Computed properties of TiMo2Si2C5 (P3m1)

This crystal was derived from TaMo2Si2C5 (P3m1; itself made from SiC by substitution) by replacing Ta by Ti.

r2SCAN: meta-GGA DFT (VASP), gave the structure
HSE06: hybrid DFT (VASP), at the r2SCAN geometry
PBEsol: plane-wave DFT (VASP), relaxed for itself

Computing times, on virtual CPUs of a shared Intel Xeon server
Method | k-points | One run
r2SCAN (VASP) | 12×12×3 | not given
PBEsol (VASP) | 12×12×3 | not given
revTPSS (VASP) | 12×12×3 | not given
OFR2 (VASP) | 12×12×3 | not given
HSE06 (VASP) | 12×12×4 | not given
RPA@r2SCAN (VASP) | n/a | not given
PBEsol+DMFT (w2dynamics) | 14×14×4 | 29 min on 8 CPUs
One run is the wall time to compute the 10-atom cell from scratch, at fixed geometry with those k-points, plus any analysis of its bands, orbitals and charges, which differs between methods. HSE06 (VASP) takes its exact exchange from every second k-point along each axis. The RPA's time for a cell covers about twenty starts of its program, on the primitive cell and several k-meshes, which count as one run. DMFT's k-points and times are for primitive cells, which can have fewer atoms, and one run covers its bands and all the iterations of its loop.

The formation energy's elemental references include diamond-cubic C. HSE06 tends to make a metal's bands too wide and its moments too large, so a GGA is often nearer to measurement. The density of states is a broadened average over interpolated bands, and can be 20% or more from the value at the Fermi level itself.

Property | Method and value
Formation energy (eV/atom) | r2SCAN gives 0.024, PBEsol gives 0.127
Volume per atom (Å³) | r2SCAN gives 11.85, PBEsol gives 11.70
Density of states at E_F (states/eV per atom) | r2SCAN gives 0.41, HSE06 gives 0.26, PBEsol gives 0.43

It has no band gap in r2SCAN, and the states at the Fermi level are mainly Mo d. It has none in HSE06 either. Dynamical mean-field theory (PBEsol+DMFT in w2dynamics; U = 3.2 eV and J = 0.53 eV on Mo d; U = 3.7 eV and J = 0.57 eV on Ti d) describes the paramagnet at 600 K. Such results depend on U and J. The paramagnet is a Fermi liquid. It has a mass enhancement of 1.1 and no large unscreened d moment.

At 0 K, the machine-learned potential PET-OMAD-S finds no imaginary vibration in a supercell of 40 atoms. In r2SCAN it is unstable against its elements. The RPA's numerical error is about 5 meV per atom in a crystal with a clear gap and 15 in one without, or at times three times that, so it doesn't resolve smaller differences. In RPA@r2SCAN (VASP), at the r2SCAN geometry, this crystal's formation energy from the elements is 0.147 eV/atom.

data_TiMo2Si2C5
_symmetry_space_group_name_H-M 'P3m1'
_symmetry_Int_Tables_number 156
_cell_length_a 3.165
_cell_length_b 3.165
_cell_length_c 13.669
_cell_angle_alpha 90
_cell_angle_beta 90
_cell_angle_gamma 120
loop_
_atom_site_label
_atom_site_fract_x
_atom_site_fract_y
_atom_site_fract_z
C1 0 0 0.9522
C2 0.6667 0.3333 0.3479
C3 0.3333 0.6667 0.1656
C4 0 0 0.5303
C5 0.3333 0.6667 0.7418
Si1 0 0 0.3931
Si2 0.6667 0.3333 0.209
Mo1 0 0 0.8076
Mo2 0.3333 0.6667 0.0115
Ti1 0.3333 0.6667 0.5911